Computed properties of Fe2Ni9As (P4/mmm)

The starting structure is a calculated one from the Alexandria database (agm005864225).

PBEsol: plane-wave DFT (VASP), gave the structure
LDA+SOC: plane-wave DFT (VASP), at the PBEsol geometry

Computing times, on virtual CPUs of a shared Intel Xeon server
Method | k-points | One run
PBEsol (VASP) | 9×9×3 | not given
LDA+SOC (VASP) | 9×9×3 | not given
r2SCAN (VASP) | 9×9×3 | not given
PBEsol+DMFT (w2dynamics) | 12×12×4 | 14 min on 16 CPUs
One run is the wall time to compute the 12-atom cell from scratch, at fixed geometry with those k-points, plus any analysis of its bands, orbitals and charges, which differs between methods. DMFT's k-points and times are for primitive cells, which can have fewer atoms, and one run covers its bands and all the iterations of its loop.

The anisotropy is the energy with the spins across an axis, as a mean over such directions, less that with them along it. Here that axis is the crystal's main axis of symmetry. It is the spin-orbit part alone, with no dipolar or shape energy, for a perfectly ordered crystal at 0 K, from the magnetic force theorem on a finer k-mesh than the one listed (in the first method, 18×18×6). In tests on 17 metals, PBEsol gave the measured sign for 16, but came within a factor of two for only 10. Bulk Fe2Ni9As was computed with parallel spins. At its relaxed geometry under PBEsol, one antiparallel start ends about 20 meV per magnetic atom higher, and no other order was tried.

data_Fe2Ni9As
_symmetry_space_group_name_H-M 'P4/mmm'
_symmetry_Int_Tables_number 123
_cell_length_a 3.505
_cell_length_b 3.505
_cell_length_c 10.527
_cell_angle_alpha 90
_cell_angle_beta 90
_cell_angle_gamma 90
loop_
_atom_site_label
_atom_site_fract_x
_atom_site_fract_y
_atom_site_fract_z
Fe1 0 0 0.3364
Ni1 0.5 0.5 0
Ni2 0 0.5 0.5
Ni3 0.5 0.5 0.3348
Ni4 0 0.5 0.1711
As1 0 0 0

Formation energy (eV/atom): PBEsol gives −0.119
Spin moment per atom (μB): PBEsol gives 0.85, LDA+SOC gives 0.81
Volume per atom (Å³): PBEsol gives 10.78
Magnetocrystalline anisotropy (positive for an easy axis), in meV/atom: PBEsol gives 0.007

It has no band gap in PBEsol, and the states at the Fermi level are mainly Ni d. LDA in the program GPAW has no result, as it didn't converge within the allowed steps. Dynamical mean-field theory (PBEsol+DMFT in w2dynamics; U = 6.6 eV and J = 0.82 eV on Fe d; U = 8.5 eV and J = 0.93 eV on Ni d; a static U of 2 eV on As p) describes the paramagnet at 600 K. Such results depend on U and J, and some true Mott insulators stay metals. The paramagnet is a bad metal, in which d electrons of Fe scatter too strongly to form quasiparticles, so it has no mass enhancement. It has unscreened d moments of up to 2.5 μB.

At 0 K, the machine-learned potential MACE-MPA-0 finds no imaginary vibration in a supercell of 48 atoms.